Crystal record: InBiSbTe (P-1)

This crystal was built from InSb2Se (P-1) by replacing Se by Te, then replacing 50% of the Sb by Bi in an ordered pattern.

Our DFT code relaxed the cell in PBEsol, with our DFT code's soft PAW datasets, plane waves to 420 eV, Gaussian smearing of 0.1 eV. That geometry also served for the hybrid HSE06 (our DFT code) and the hybrid HISS (our DFT code). A copy was also relaxed with the machine-learned potential PET-OMat-S.

Computing times, on virtual CPUs of a shared AMD EPYC server
Method | k-points | One run
PBEsol (our DFT code) | 10×7×5 | 2.5 min on 2 CPUs
r2SCAN-L (VASP) | 10×7×5 | not given
HISS (our DFT code) | 10×7×5 | 2.2 min on 16 CPUs
HSE06 (our DFT code) | 10×7×5 | 2 min on 16 CPUs
PET-OMat-S | n/a | under 1 s on 1 CPU
One run is the wall time to compute the 8-atom cell from scratch, at fixed geometry with those k-points, plus any analysis of its bands, orbitals and charges, which differs between methods.

The relaxed crystal lies within 0.1 Å of the higher symmetry C2/m. In a test of crystals so near a higher symmetry, about one in twenty had stopped over 1 meV per atom short of its minimum. HSE06 tends to make a metal's bands too wide and its moments too large, so a GGA is often nearer to measurement. HISS tends to make a metal's bands too wide and its moments too large, so a GGA is often nearer to measurement. HISS is a doubly range-separated hybrid on PBE, with exact exchange only at middle range. The density of states is a broadened average over interpolated bands, and can be 20% or more from the value at the Fermi level itself.

Property | Method and value
Formation energy (eV/atom) | PBEsol gives −0.102, PET-OMat-S gives −0.112
Volume per atom (Å³) | PBEsol gives 30.56, PET-OMat-S gives 33.42
Bulk modulus (GPa) | PET-OMat-S gives 21
Density of states within 0.4 eV of E_F (states/eV per atom) | PBEsol gives 0.36, HSE06 gives 0.26, HISS gives 0.24

It has no band gap in PBEsol. It has none in HISS or HSE06 either. r2SCAN in the program VASP has no result, as it relaxes the crystal to another structure.

At 0 K, PET-OMat-S finds no imaginary vibration in a supercell of 64 atoms. Its PBEsol energy of mixing from InSb2Te and InBi2Te in the P-1 structure is −11 meV/atom.

The crystal is triclinic, P-1 (No. 2), with a = 4.350 Å, b = 7.024 Å, c = 9.068 Å, α = 110.8°, β = 90.1°, γ = 108.0°. Its sites are Te 2i (0.641, 0.779, 0.070); In 2i (0.873, 0.248, 0.163); Bi 2i (0.125, 0.746, 0.342); Sb 2i (0.378, 0.260, 0.431).